Relaxed structures: BaCO3

Hydrostatic pressure was applied to BaCO3. The atoms and the lattice relaxed at each pressure.

BaCO3 (P21/m), relaxed in vdW-DF-cx (SIESTA):
{"group": "P2_1/m", "cell": {"a": 4.54, "b": 5.297, "c": 6.715, "beta": 107.8}, "sites": [["Ba", "2e", 0.1147, 0.75, 0.2702], ["C", "2e", 0.4937, 0.75, 0.7442], ["O", "2e", 0.2159, 0.25, 0.1372], ["O", "4f", 0.3526, 0.5356, 0.6788]]}

BaCO3 (P21/m), at 4 GPa, relaxed in r2SCAN (our DFT code):
{"group": "P2_1/m", "cell": {"a": 4.417, "b": 5.343, "c": 5.958, "beta": 100.22}, "sites": [["Ba", "2e", 0.1481, 0.75, 0.2527], ["C", "2e", 0.465, 0.75, 0.7513], ["O", "2e", 0.2566, 0.25, 0.1391], ["O", "4f", 0.3282, 0.5419, 0.6916]]}

BaCO3 (P21/m), at 4 GPa, relaxed in vdW-DF-cx (SIESTA):
{"group": "P2_1/m", "cell": {"a": 4.221, "b": 5.413, "c": 5.824, "beta": 95.24}, "sites": [["Ba", "2e", 0.1834, 0.75, 0.2314], ["C", "2e", 0.4259, 0.75, 0.7449], ["O", "2e", 0.3127, 0.25, 0.1141], ["O", "4f", 0.2951, 0.5419, 0.6735]]}

BaCO3 (P21/m), at 8 GPa, relaxed in r2SCAN (our DFT code):
{"group": "P2_1/m", "cell": {"a": 4.535, "b": 5.423, "c": 4.912, "beta": 90.05}, "sites": [["Ba", "2e", 0.1178, 0.25, 0.25], ["C", "2e", 0.4918, 0.75, 0.2498], ["O", "2e", 0.2081, 0.75, 0.2495], ["O", "4f", 0.3664, 0.0454, 0.7499]]}

BaCO3 (P21/m), at 8 GPa, relaxed in PBEsol (our DFT code):
{"group": "P2_1/m", "cell": {"a": 4.507, "b": 5.378, "c": 4.849, "beta": 90.0}, "sites": [["Ba", "2e", 0.1179, 0.25, 0.25], ["C", "2e", 0.4911, 0.75, 0.25], ["O", "2e", 0.2048, 0.75, 0.2499], ["O", "4f", 0.3659, 0.0431, 0.75]]}

BaCO3 (P21/m), at 8 GPa, relaxed in vdW-DF-cx (SIESTA):
{"group": "P2_1/m", "cell": {"a": 4.521, "b": 5.417, "c": 4.849, "beta": 90.02}, "sites": [["Ba", "2e", 0.1204, 0.25, 0.7502], ["C", "2e", 0.4909, 0.75, 0.7499], ["O", "2e", 0.2013, 0.75, 0.7497], ["O", "4f", 0.3647, 0.0414, 0.2499]]}

BaCO3 (started in P21/m), at 12 GPa, relaxed in r2SCAN (our DFT code):
{"group": "Pmmn", "origin": 2, "cell": {"a": 4.826, "b": 5.37, "c": 4.502}, "sites": [["Ba", "2a", 0.25, 0.25, 0.8829], ["C", "2b", 0.25, 0.75, 0.5092], ["O", "2b", 0.25, 0.75, 0.7943], ["O", "4e", 0.25, 0.5439, 0.3664]]}

BaCO3 (started in P21/m), at 12 GPa, relaxed in PBEsol (our DFT code):
{"group": "Pmmn", "origin": 2, "cell": {"a": 4.764, "b": 5.326, "c": 4.475}, "sites": [["Ba", "2a", 0.25, 0.25, 0.8827], ["C", "2b", 0.25, 0.75, 0.5097], ["O", "2b", 0.25, 0.75, 0.7974], ["O", "4e", 0.25, 0.5415, 0.3657]]}

BaCO3 (started in P21/m), at 12 GPa, relaxed in vdW-DF-cx (SIESTA):
{"group": "Pmmn", "origin": 2, "cell": {"a": 4.771, "b": 5.362, "c": 4.49}, "sites": [["Ba", "2a", 0.25, 0.25, 0.8803], ["C", "2b", 0.25, 0.75, 0.5099], ["O", "2b", 0.25, 0.75, 0.8008], ["O", "4e", 0.25, 0.5398, 0.3645]]}
